Hexagonal Nd2Co12P7 from first principles

The starting structure is Materials Project mp-974042.

Method
VASP relaxed the atoms and the lattice in PBE, with PBE PAW potentials (P, Co, Nd_3), a 520 eV cutoff, Gaussian smearing of 0.1 eV and 4×4×7 k-points along the computed cell's own vectors. The spins are collinear and spin–orbit coupling is left out, so no moment has an orbital part. An atom's moment is the part within a sphere round it, so the atoms' moments needn't add up to the cell's. In a test, such moments on V to Ni lay typically 0.2 to 0.4 μB from measured ordered moments. In a test, a search of spin orders like the one below ended with antiparallel spins for three in four known antiferromagnets, and with parallel ones for seven in eight ferromagnets.

Computing times, on virtual CPUs of a shared server
Method | k-points | Work | Runs | Total CPU time
PBE (VASP) | 4×4×7 | 1 cell of 21 atoms, relaxed | 4 | 4.4 h
A total includes any relaxation, mostly from another method's geometry, and further runs for band edges, spin states, other properties or references, whose cells and meshes can differ.

The 4f electrons of Nd are frozen in the core, as in Nd³⁺, so no computed moment includes theirs. By Hund's rules the free ion has 3.27 μB, from spin and orbit together, and a crystal's field can lower that. The PBE formation energy is against the pure elements, each relaxed by the same method, and has no fitted corrections. In a test on known compounds, such values lay typically 0.05 eV per atom from measured enthalpies, and over 0.18 in one case of ten. It doesn't show whether the crystal is stable against other compounds.

Structure
The crystal is hexagonal (P-6). Its 21-atom cell in fractional coordinates:
a, b, c = 9.079, 9.079, 3.628 Å; α, β, γ = 90°, 90°, 120°
P 0.7723 0.7312 0.5
P 0.2688 0.0411 0.5
P 0.9589 0.2277 0.5
P 0.6667 0.3333 0
P 0.0689 0.6278 0
P 0.3722 0.4411 0
P 0.5589 0.9311 0
Co 0.0984 0.3913 0
Co 0.6087 0.7071 0
Co 0.2929 0.9016 0
Co 0.0475 0.7648 0.5
Co 0.2352 0.2827 0.5
Co 0.7173 0.9525 0.5
Co 0.8175 0.6036 0
Co 0.3964 0.2139 0
Co 0.7861 0.1825 0
Co 0.8976 0.4356 0.5
Co 0.5644 0.462 0.5
Co 0.538 0.1024 0.5
Nd 0 0 0
Nd 0.3333 0.6667 0.5

Spin moments in μB, without the 4f electrons of Nd, in the same order of atoms:
PBE: 0.00 0.00 0.00 −0.02 0.00 0.00 0.00 0.43 0.43 0.43 0.26 0.26 0.26 0.32 0.32 0.32 0.84 0.84 0.84 0.00 0.00

Results
Property | Method and value
Net spin moment of the 21-atom cell, without the 4f electrons of Nd | PBE gives 5.31 μB
Formation energy | PBE gives −0.757 eV/atom
Volume | PBE gives 12.33 Å³ per atom

In PBE the state given has parallel spins, and no gap or one of under 0.1 eV. Its spins started with sizes of 2.5 μB on Co. The crystal was first relaxed from a start with parallel spins, and two other patterns of signs were then tried at that geometry. The first state is the one given. The nearest other had antiparallel spins that don't cancel, with a net moment of 2.25 μB for this cell, and lay 10 meV per atom of Co above it. An order that wasn't tried may lie lower. The relaxation kept the symmetry of the atoms and their starting spins. Any distortions of under 0.02 Å were then averaged out.